Computed properties of Sc2TaNbN4 (P3m1)

Sc2TaNbN4 was modelled from Sc2TaNbN4 (P-6m2; itself made from ScTaN2 by substitution) by rearranging the Sc and Nb atoms into a pattern of space group P3m1.

Method
Structure relaxed by PBE in the program VASP. Relaxed separately: the machine-learned potential PET-OMAD-S.

Computing times, on virtual CPUs of a shared server
Method | k-points | One run
PBE (VASP) | 11×11×2 | 3.6 min on 4 CPUs
PET-OMAD-S | n/a | under 1 s on 1 CPU
One run is the wall time to compute the 16-atom cell from scratch, at fixed geometry with those k-points, plus any analysis of its bands, orbitals and charges, which differs between methods.

The density of states is a broadened average over interpolated bands, and can be 20% or more from the value at the Fermi level itself.

Structure
The crystal is trigonal (P3m1). Its primitive cell in POSCAR format:
Sc2TaNbN4
1.0
3.0877 0 0
-1.5438 2.674 0
0 0 21.2438
N Sc Nb Ta
8 4 2 2
Direct
0.6667 0.3333 0.4373
0.6667 0.3333 0.9344
0.3333 0.6667 0.313
0.3333 0.6667 0.8119
0.3333 0.6667 0.1885
0.3333 0.6667 0.6871
0.6667 0.3333 0.0645
0.6667 0.3333 0.5626
0 0 0.1244
0 0 0.6242
0 0 0.3745
0.3333 0.6667 0.9995
0 0 0.8783
0.3333 0.6667 0.4999
0.6667 0.3333 0.2503
0.6667 0.3333 0.7497

Properties
Property | Method and value
Formation energy (eV/atom) | PBE gives −1.573, PET-OMAD-S gives −1.786
Volume per atom (Å³) | PBE gives 10.96, PET-OMAD-S gives 10.62
Bulk modulus (GPa) | PET-OMAD-S gives 252
Density of states within 0.4 eV of E_F (states/eV per atom) | PBE gives 0.12

It has no band gap in PBE.

Stability
At 0 K, PET-OMAD-S finds it unstable, with imaginary vibration in a supercell of 64 atoms (down to 120i cm⁻¹). In PBE another ordering, of space group P-6m2, lies 85 meV/atom lower.